Relaxed structures: CdHgS2

In CdHgS2, every S atom was replaced by Se or Te. Each began in the structure of CdHgS2, and the atoms and the lattice relaxed within its symmetry.

CdHgS2 (P4/mmm), relaxed in LDA (Quantum ESPRESSO):
{"group": "P4/mmm", "cell": {"a": 3.805, "c": 5.359}, "sites": [["Cd", "1d", 0.5, 0.5, 0.5], ["Hg", "1a", 0, 0, 0], ["S", "1b", 0, 0, 0.5], ["S", "1c", 0.5, 0.5, 0]]}

CdHgS2 (P4/mmm), relaxed in HSE06 (VASP):
{"group": "P4/mmm", "cell": {"a": 3.885, "c": 5.479}, "sites": [["Cd", "1d", 0.5, 0.5, 0.5], ["Hg", "1a", 0, 0, 0], ["S", "1b", 0, 0, 0.5], ["S", "1c", 0.5, 0.5, 0]]}

CdHgSe2 (P4/mmm), unstable to distortion according to a learned potential, relaxed in PBEsol (VASP):
{"group": "P4/mmm", "cell": {"a": 4.009, "c": 5.641}, "sites": [["Cd", "1d", 0.5, 0.5, 0.5], ["Hg", "1a", 0, 0, 0], ["Se", "1b", 0, 0, 0.5], ["Se", "1c", 0.5, 0.5, 0]]}

CdHgSe2 (P4/mmm), unstable to distortion according to a learned potential, relaxed in LDA (Quantum ESPRESSO):
{"group": "P4/mmm", "cell": {"a": 3.958, "c": 5.573}, "sites": [["Cd", "1d", 0.5, 0.5, 0.5], ["Hg", "1a", 0, 0, 0], ["Se", "1b", 0, 0, 0.5], ["Se", "1c", 0.5, 0.5, 0]]}

CdHgSe2 (P4/mmm), unstable to distortion according to a learned potential, relaxed in HSE06 (VASP):
{"group": "P4/mmm", "cell": {"a": 4.031, "c": 5.734}, "sites": [["Cd", "1d", 0.5, 0.5, 0.5], ["Hg", "1a", 0, 0, 0], ["Se", "1b", 0, 0, 0.5], ["Se", "1c", 0.5, 0.5, 0]]}

CdHgTe2 (P4/mmm), unstable to distortion according to a learned potential, relaxed in r2SCAN (VASP):
{"group": "P4/mmm", "cell": {"a": 4.313, "c": 6.074}, "sites": [["Cd", "1d", 0.5, 0.5, 0.5], ["Hg", "1a", 0, 0, 0], ["Te", "1b", 0, 0, 0.5], ["Te", "1c", 0.5, 0.5, 0]]}

CdHgTe2 (P4/mmm), unstable to distortion according to a learned potential, relaxed in HSE06 (VASP):
{"group": "P4/mmm", "cell": {"a": 4.291, "c": 6.09}, "sites": [["Cd", "1d", 0.5, 0.5, 0.5], ["Hg", "1a", 0, 0, 0], ["Te", "1b", 0, 0, 0.5], ["Te", "1c", 0.5, 0.5, 0]]}

CdHgSe2 (P4/mmm), held on the lattice of CdHgS2, relaxed in r2SCAN (VASP):
{"group": "P4/mmm", "cell": {"a": 3.887, "c": 5.499}, "sites": [["Cd", "1d", 0.5, 0.5, 0.5], ["Hg", "1a", 0, 0, 0], ["Se", "1b", 0, 0, 0.5], ["Se", "1c", 0.5, 0.5, 0]]}

CdHgSe2 (P4/mmm), held on the lattice of CdHgS2, relaxed in PBEsol (VASP):
{"group": "P4/mmm", "cell": {"a": 3.846, "c": 5.429}, "sites": [["Cd", "1d", 0.5, 0.5, 0.5], ["Hg", "1a", 0, 0, 0], ["Se", "1b", 0, 0, 0.5], ["Se", "1c", 0.5, 0.5, 0]]}

CdHgSe2 (P4/mmm), held on the lattice of CdHgS2, relaxed in LDA (Quantum ESPRESSO):
{"group": "P4/mmm", "cell": {"a": 3.805, "c": 5.359}, "sites": [["Cd", "1d", 0.5, 0.5, 0.5], ["Hg", "1a", 0, 0, 0], ["Se", "1b", 0, 0, 0.5], ["Se", "1c", 0.5, 0.5, 0]]}

CdHgSe2 (P4/mmm), held on the lattice of CdHgS2, relaxed in HSE06 (VASP):
{"group": "P4/mmm", "cell": {"a": 3.885, "c": 5.479}, "sites": [["Cd", "1d", 0.5, 0.5, 0.5], ["Hg", "1a", 0, 0, 0], ["Se", "1b", 0, 0, 0.5], ["Se", "1c", 0.5, 0.5, 0]]}
